Relaxed structures: TiNbGa2

Films of TiNbGa2 with (110) faces were cut to different thicknesses. Each has the bulk's composition, and bare surfaces. Indices refer to the conventional cell of the ordered crystal (Pmmm). On the tetragonal axes of the simpler crystal in which Ti and Nb aren't told apart, (110) is of the type {101}. The in-plane lattice was held at the bulk's, and all atoms relaxed.

TiNbGa2 (Pmmm), relaxed in LDA (GPAW):
{"group": "Pmmm", "cell": {"a": 2.788, "b": 3.921, "c": 5.543}, "sites": [["Ga", "2q", 0, 0, 0.2555], ["Nb", "1f", 0.5, 0.5, 0], ["Ti", "1h", 0.5, 0.5, 0.5]]}

The (110) surface of TiNbGa2 (Pmmm), 4.5 Å film, relaxed in LDA (GPAW):
8
Lattice="5.5435 0 0 0 4.8107 0 0 0 15.2719" pbc="T T F"
Ga 1.38 3.461 6.182
Ga 4.163 3.461 6.182
Nb 0 1.052 6.692
Ti 2.772 1.089 6.667
Nb 0 3.723 8.58
Ti 2.772 3.686 8.605
Ga 1.38 1.314 9.09
Ga 4.163 1.314 9.09

The (110) surface of TiNbGa2 (Pmmm), 6.8 Å film, relaxed in LDA (GPAW):
12
Lattice="5.5435 0 0 0 4.8107 0 0 0 17.5438" pbc="T T F"
Ga 1.386 3.181 6.33
Ga 4.157 3.181 6.33
Nb 0 0.793 6.576
Ti 2.772 0.764 6.66
Ga 1.38 1.58 8.772
Ga 4.163 1.58 8.772
Nb 0 3.985 8.772
Ti 2.772 3.985 8.772
Ti 2.772 2.396 10.884
Nb 0 2.366 10.968
Ga 1.386 4.789 11.214
Ga 4.157 4.789 11.214

The (110) surface of TiNbGa2 (Pmmm), 9.1 Å film, relaxed in LDA (GPAW):
16
Lattice="5.5435 0 0 0 4.8107 0 0 0 19.8157" pbc="T T F"
Ga 1.389 3.483 6.184
Ga 4.155 3.483 6.184
Ti 2.772 1.06 6.618
Nb 0 1.108 6.669
Nb 0 3.907 8.654
Ti 2.772 3.949 8.716
Ga 1.407 1.564 8.884
Ga 4.136 1.564 8.884
Ga 1.407 4.79 10.931
Ga 4.136 4.79 10.931
Ti 2.772 2.406 11.1
Nb 0 2.448 11.162
Nb 0 0.436 13.146
Ti 2.772 0.484 13.197
Ga 1.389 2.872 13.632
Ga 4.155 2.872 13.632

The (110) surface of TiNbGa2 (Pmmm), 11.4 Å film, relaxed in LDA (GPAW):
20
Lattice="5.5435 0 0 0 4.8107 0 0 0 22.0876" pbc="T T F"
Ga 1.39 3.194 6.281
Ga 4.154 3.194 6.281
Nb 0 0.816 6.608
Ti 2.772 0.771 6.64
Nb 0 3.954 8.729
Ga 1.405 1.564 8.791
Ga 4.138 1.564 8.791
Ti 2.772 3.933 8.788
Nb 0 2.37 11.044
Ti 2.772 2.37 11.044
Ga 1.403 4.775 11.044
Ga 4.14 4.775 11.044
Ti 2.772 0.806 13.299
Ga 1.405 3.175 13.297
Ga 4.138 3.175 13.297
Nb 0 0.785 13.358
Ti 2.772 3.968 15.447
Nb 0 3.923 15.48
Ga 1.39 1.545 15.806
Ga 4.154 1.545 15.806
